Ca2MnCuO6 (P4/mmm)

This crystal was modelled from Ca2MnCoO6 (Pmm2; itself made from CaFeO3 by substitution) by replacing Co by Cu.

VASP relaxed the cell in PBEsol, with PBE PAW potentials (O, Ca_sv, Mn_pv, Cu), a 520 eV cutoff, Gaussian smearing of 0.1 eV. A copy was also relaxed with the machine-learned potential PET-OMat-S.

Computing times, on virtual CPUs of a shared server
Method | k-points | One run
PBEsol (VASP) | 9×6×6 | 4.8 min on 2 CPUs
PET-OMat-S | n/a | under 1 s on 1 CPU
One run is the wall time to compute the 10-atom cell from scratch, at fixed geometry with those k-points, plus any analysis of its bands, orbitals and charges, which differs between methods.

A machine-learned potential finds that this structure, once disturbed, distorts and gains at least 60 meV per atom. PBEsol often misses the gap of magnetic compounds like this one. The formation energy's elemental references include antiferromagnetic fcc Mn. The spins were started parallel, and another order may lie lower.

Method | Formation energy (eV/atom) | Spin moment per atom (μB) | Volume per atom (Å³) | Bulk modulus (GPa)
PBEsol | −1.863 | 0.23 | 10.42 | n/a
PET-OMat-S | n/a | n/a | 11.06 | 135

It has no band gap in PBEsol, and the states at the Fermi level are mainly O p and Mn d.

At 0 K, PET-OMat-S finds it unstable, with imaginary vibration at the zone centre (down to 201i cm⁻¹).

The crystal is tetragonal (P4/mmm). Its primitive cell in JSON:
{"lattice_angstrom": [[3.7318, 0.0, 0.0], [0.0, 5.2853, 0.0], [0.0, 0.0, 5.2853]], "species": ["O", "O", "O", "O", "O", "O", "Ca", "Ca", "Mn", "Cu"], "fractional": [[0.0, 0.7558, 0.5058], [0.0, 0.2442, 0.9942], [0.5, 0.5, 0.25], [0.5, 0.0, 0.75], [0.0, 0.7558, 0.9942], [0.0, 0.2442, 0.5058], [0.5, 0.0, 0.25], [0.5, 0.5, 0.75], [0.0, 0.0, 0.75], [0.0, 0.5, 0.25]]}